Relaxed structures: Hf6CN2

One point defect at a time was put into Hf6CN2: N vacancy; C interstitial; H interstitial. The perfect cell has 27 atoms. Its lattice was held, and the atoms relaxed.

A neutral N vacancy in Hf6CN2 (P-31m), 27-atom cell, relaxed in r2SCAN:
{"group": "R32", "cell": {"a": 9.717, "c": 15.636}, "sites": [["C", "9e", 0, 0.6662, 0.5], ["Hf", "18f", 0.1068, 0.5525, 0.0824], ["Hf", "18f", 0.1096, 0.5542, 0.7528], ["Hf", "18f", 0.1106, 0.2217, 0.7518], ["N", "6c", 0, 0, 0.1669], ["N", "9e", 0, 0.3347, 0.5]]}

A neutral N vacancy in Hf6CN2 (P-31m), 27-atom cell, relaxed in PBEsol:
{"group": "R32", "cell": {"a": 9.633, "c": 15.561}, "sites": [["C", "9e", 0, 0.667, 0.5], ["Hf", "18f", 0.1069, 0.5524, 0.0822], ["Hf", "18f", 0.1098, 0.5542, 0.7528], ["Hf", "18f", 0.1107, 0.2218, 0.7521], ["N", "6c", 0, 0, 0.1671], ["N", "9e", 0, 0.3341, 0.5]]}

A neutral N vacancy in Hf6CN2 (P-31m), 27-atom cell, relaxed in r2SCAN+SOC:
{"group": "R32", "cell": {"a": 9.706, "c": 15.623}, "sites": [["C", "9e", 0, 0.6661, 0.5], ["Hf", "18f", 0.1069, 0.5526, 0.0824], ["Hf", "18f", 0.1096, 0.5542, 0.7528], ["Hf", "18f", 0.1105, 0.2217, 0.7517], ["N", "6c", 0, 0, 0.167], ["N", "9e", 0, 0.3346, 0.5]]}

A neutral C interstitial in Hf6CN2 (P-31m), 27-atom cell, relaxed in r2SCAN:
{"group": "R-3m", "cell": {"a": 9.717, "c": 15.636}, "sites": [["C", "3a", 0, 0, 0], ["C", "3b", 0, 0, 0.5], ["C", "6c", 0, 0, 0.1737], ["Hf", "18h", 0.1086, 0.5543, 0.0849], ["Hf", "18h", 0.1095, 0.219, 0.0854], ["Hf", "18h", 0.1108, 0.5554, 0.4182], ["N", "18g", 0, 0.3337, 0.5]]}

A neutral C interstitial in Hf6CN2 (P-31m), 27-atom cell, relaxed in PBEsol:
{"group": "R-3m", "cell": {"a": 9.633, "c": 15.561}, "sites": [["C", "3a", 0, 0, 0], ["C", "3b", 0, 0, 0.5], ["C", "6c", 0, 0, 0.173], ["Hf", "18h", 0.1089, 0.5545, 0.0851], ["Hf", "18h", 0.1098, 0.2196, 0.0857], ["Hf", "18h", 0.1105, 0.5552, 0.4182], ["N", "18g", 0, 0.3341, 0.5]]}

A neutral C interstitial in Hf6CN2 (P-31m), 27-atom cell, relaxed in r2SCAN+SOC:
{"group": "R-3m", "cell": {"a": 9.706, "c": 15.623}, "sites": [["C", "3a", 0, 0, 0], ["C", "3b", 0, 0, 0.5], ["C", "6c", 0, 0, 0.1737], ["Hf", "18h", 0.1086, 0.5543, 0.0849], ["Hf", "18h", 0.1095, 0.2191, 0.0854], ["Hf", "18h", 0.1108, 0.5554, 0.4182], ["N", "18g", 0, 0.3337, 0.5]]}

A neutral H interstitial in Hf6CN2 (P-31m), 27-atom cell, relaxed in r2SCAN:
28
Lattice="2.805 -4.8584 -5.2119 -5.61 0 -5.2119 2.805 4.8584 -5.2119" pbc="T T T"
Hf -1.799 -3.232 -11.679
Hf 1.004 -1.625 -11.68
Hf -1.808 -0.001 -11.68
Hf 3.789 0.019 -11.66
Hf 1.006 1.625 -11.678
Hf -1.777 3.233 -11.66
N -2.742 -1.62 -10.398
C 0.069 0.003 -10.4
N -2.745 1.629 -10.405
Hf -0.871 -1.625 -9.12
Hf 1.941 -0.005 -9.123
Hf -0.874 1.621 -9.123
H 1.944 3.251 -7.177
Hf 1.005 -1.624 -6.463
Hf -1.808 0 -6.463
Hf 0.991 1.6 -6.451
N 0.058 -3.225 -5.184
N -2.721 -1.621 -5.184
C -5.548 -0.008 -5.193
C 0.058 -0.017 -5.179
N -2.736 1.616 -5.186
N 0.078 3.237 -5.193
Hf 1.941 -3.236 -3.912
Hf -0.874 -1.631 -3.924
Hf -3.672 0.005 -3.912
Hf 1.95 -0.001 -3.913
Hf -0.875 1.63 -3.913
Hf 1.934 3.234 -3.896

A neutral H interstitial in Hf6CN2 (P-31m), 27-atom cell, relaxed in PBEsol:
28
Lattice="2.7809 -4.8167 -5.187 -5.5619 0 -5.187 2.7809 4.8167 -5.187" pbc="T T T"
Hf -1.783 -3.204 -11.622
Hf 0.994 -1.611 -11.623
Hf -1.793 -0.002 -11.623
Hf 3.755 0.017 -11.602
Hf 0.996 1.61 -11.623
Hf -1.763 3.203 -11.602
N -2.72 1.612 -10.354
N -2.718 -1.606 -10.348
C 0.068 0.002 -10.349
Hf -0.864 -1.612 -9.078
Hf 1.925 -0.006 -9.08
Hf -0.868 1.607 -9.08
H 1.929 3.226 -7.15
Hf 0.998 -1.611 -6.432
Hf -1.794 0.001 -6.432
Hf 0.985 1.59 -6.416
N 0.057 -3.197 -5.158
N -2.697 -1.607 -5.158
C -5.499 -0.006 -5.168
C 0.057 -0.017 -5.153
N -2.713 1.602 -5.161
N 0.074 3.21 -5.167
Hf 1.924 -3.208 -3.894
Hf -0.868 -1.618 -3.912
Hf -3.641 0.005 -3.894
Hf 1.934 0 -3.895
Hf -0.867 1.618 -3.895
Hf 1.917 3.206 -3.879

A neutral H interstitial in Hf6CN2 (P-31m), 27-atom cell, relaxed in r2SCAN+SOC:
28
Lattice="2.8019 -4.8531 -5.2078 -5.6039 0 -5.2078 2.8019 4.8531 -5.2078" pbc="T T T"
Hf -1.797 -3.229 -11.67
Hf 1.003 -1.623 -11.671
Hf -1.806 -0.001 -11.671
Hf 3.785 0.019 -11.652
Hf 1.005 1.624 -11.669
Hf -1.775 3.229 -11.652
N -2.739 -1.618 -10.39
C 0.069 0.003 -10.392
N -2.742 1.626 -10.397
Hf -0.87 -1.623 -9.113
Hf 1.939 -0.005 -9.116
Hf -0.874 1.618 -9.116
H 1.942 3.247 -7.173
Hf 1.004 -1.622 -6.457
Hf -1.806 0.001 -6.457
Hf 0.99 1.598 -6.447
N 0.058 -3.222 -5.179
N -2.719 -1.619 -5.179
C -5.541 -0.008 -5.189
C 0.058 -0.016 -5.174
N -2.733 1.614 -5.182
N 0.078 3.234 -5.189
Hf 1.939 -3.233 -3.909
Hf -0.874 -1.629 -3.92
Hf -3.669 0.005 -3.909
Hf 1.948 -0.001 -3.909
Hf -0.874 1.629 -3.909
Hf 1.932 3.23 -3.895
